Relaxed structures: TiV2

A uniaxial stress strained TiV2 along [111]. Positive strain is tensile. The atoms and the rest of the lattice relaxed, so that the only stress is the imposed one.

TiV2 (Fd-3m), -1.5% uniaxial strain along [111], relaxed in r2SCAN (VASP):
{"group": "R-3m", "cell": {"a": 5.06, "c": 12.101}, "sites": [["Ti", "6c", 0, 0, 0.3754], ["V", "3a", 0, 0, 0], ["V", "9d", 0, 0.5, 0.5]]}

TiV2 (Fd-3m), -1.5% uniaxial strain along [111], relaxed in PBEsol (Quantum ESPRESSO):
{"group": "R-3m", "cell": {"a": 5.002, "c": 11.974}, "sites": [["Ti", "6c", 0, 0, 0.3751], ["V", "3a", 0, 0, 0], ["V", "9d", 0, 0.5, 0.5]]}

TiV2 (Fd-3m), -0.75% uniaxial strain along [111], relaxed in r2SCAN (VASP):
{"group": "R-3m", "cell": {"a": 5.038, "c": 12.193}, "sites": [["Ti", "6c", 0, 0, 0.3752], ["V", "3a", 0, 0, 0], ["V", "9d", 0, 0.5, 0.5]]}

TiV2 (Fd-3m), -0.75% uniaxial strain along [111], relaxed in PBEsol (Quantum ESPRESSO):
{"group": "R-3m", "cell": {"a": 4.983, "c": 12.065}, "sites": [["Ti", "6c", 0, 0, 0.3751], ["V", "3a", 0, 0, 0], ["V", "9d", 0, 0.5, 0.5]]}

TiV2 (Fd-3m), +0.75% uniaxial strain along [111], relaxed in r2SCAN (VASP):
{"group": "R-3m", "cell": {"a": 4.994, "c": 12.377}, "sites": [["Ti", "6c", 0, 0, 0.3747], ["V", "3a", 0, 0, 0], ["V", "9d", 0, 0.5, 0.5]]}

TiV2 (Fd-3m), +0.75% uniaxial strain along [111], relaxed in PBEsol (Quantum ESPRESSO):
{"group": "R-3m", "cell": {"a": 4.944, "c": 12.248}, "sites": [["Ti", "6c", 0, 0, 0.1251], ["V", "3b", 0, 0, 0.5], ["V", "9e", 0, 0.5, 0]]}

TiV2 (Fd-3m), +1.5% uniaxial strain along [111], relaxed in r2SCAN (VASP):
{"group": "R-3m", "cell": {"a": 4.974, "c": 12.47}, "sites": [["Ti", "6c", 0, 0, 0.3743], ["V", "3a", 0, 0, 0], ["V", "9d", 0, 0.5, 0.5]]}

TiV2 (Fd-3m), +1.5% uniaxial strain along [111], relaxed in PBEsol (Quantum ESPRESSO):
{"group": "R-3m", "cell": {"a": 4.926, "c": 12.339}, "sites": [["Ti", "6c", 0, 0, 0.3747], ["V", "3a", 0, 0, 0], ["V", "9d", 0, 0.5, 0.5]]}

TiV2 (Fd-3m), +1.5% uniaxial strain along [111], other dimensions held, relaxed in r2SCAN (VASP):
{"group": "R-3m", "cell": {"a": 5.015, "c": 12.47}, "sites": [["Ti", "6c", 0, 0, 0.3745], ["V", "3a", 0, 0, 0], ["V", "9d", 0, 0.5, 0.5]]}

TiV2 (Fd-3m), +1.5% uniaxial strain along [111], other dimensions held, relaxed in PBEsol (Quantum ESPRESSO):
{"group": "R-3m", "cell": {"a": 4.963, "c": 12.339}, "sites": [["Ti", "6c", 0, 0, 0.1252], ["V", "3b", 0, 0, 0.5], ["V", "9e", 0, 0.5, 0]]}
